Relaxed structures: CaAgGaSb2

In CaAgGaSb2, one Ca atom in 6 was replaced by In or Lu. All runs used one cell of 30 atoms, in which the atoms and the lattice relaxed.

In substituting for Ca in CaAgGaSb2 (P3m1), 1 in 6, relaxed in PBEsol (VASP):
{"group": "P31m", "cell": {"a": 7.793, "c": 14.825}, "sites": [["Ag", "3c", 0, 0.6567, 0.1818], ["Ag", "3c", 0, 0.6662, 0.68], ["Ca", "1a", 0, 0, 0.512], ["Ca", "2b", "1/3", "2/3", 0.01], ["Ca", "2b", "1/3", "2/3", 0.5129], ["Ga", "3c", 0, 0.3313, 0.3043], ["Ga", "3c", 0, 0.3413, 0.8078], ["In", "1a", 0, 0, 0.0066], ["Sb", "3c", 0, 0.3233, 0.1222], ["Sb", "3c", 0, 0.3323, 0.6258], ["Sb", "3c", 0, 0.6657, 0.3778], ["Sb", "3c", 0, 0.6747, 0.8789]]}

Lu substituting for Ca in CaAgGaSb2 (P3m1), 1 in 6, relaxed in PBEsol (VASP):
{"group": "P31m", "cell": {"a": 7.841, "c": 14.532}, "sites": [["Ag", "3c", 0, 0.6734, 0.1744], ["Ag", "3c", 0, 0.6749, 0.6803], ["Ca", "1a", 0, 0, 0.5184], ["Ca", "2b", "1/3", "2/3", 0.5118], ["Ca", "2b", "1/3", "2/3", 0.9998], ["Ga", "3c", 0, 0.3353, 0.3053], ["Ga", "3c", 0, 0.3582, 0.813], ["Lu", "1a", 0, 0, 0.0256], ["Sb", "3c", 0, 0.3382, 0.119], ["Sb", "3c", 0, 0.3401, 0.6276], ["Sb", "3c", 0, 0.6693, 0.3757], ["Sb", "3c", 0, 0.7027, 0.8822]]}
